Relaxed structures: TiH

Hydrostatic pressure was applied to TiH. The atoms and the lattice relaxed at each pressure.

TiH (P42/mmc), unstable to distortion according to a learned potential, relaxed in LDA (Quantum ESPRESSO):
{"group": "P4_2/mmc", "cell": {"a": 2.879, "c": 4.545}, "sites": [["H", "2e", 0, 0, 0.25], ["Ti", "2c", 0, 0.5, 0]]}

TiH (P42/mmc), at 2.5 GPa, relaxed in LDA (Quantum ESPRESSO):
{"group": "P4_2/mmc", "cell": {"a": 2.86, "c": 4.527}, "sites": [["H", "2e", 0, 0, 0.25], ["Ti", "2c", 0, 0.5, 0]]}

TiH (P42/mmc), at 5 GPa, relaxed in LDA (Quantum ESPRESSO):
{"group": "P4_2/mmc", "cell": {"a": 2.842, "c": 4.511}, "sites": [["H", "2e", 0, 0, 0.25], ["Ti", "2c", 0, 0.5, 0]]}

TiH (P42/mmc), at 7.5 GPa, relaxed in LDA (Quantum ESPRESSO):
{"group": "P4_2/mmc", "cell": {"a": 2.826, "c": 4.496}, "sites": [["H", "2e", 0, 0, 0.25], ["Ti", "2c", 0, 0.5, 0]]}

TiH (P42/mmc), at 10 GPa, relaxed in LDA (Quantum ESPRESSO):
{"group": "P4_2/mmc", "cell": {"a": 2.81, "c": 4.482}, "sites": [["H", "2e", 0, 0, 0.25], ["Ti", "2c", 0, 0.5, 0]]}
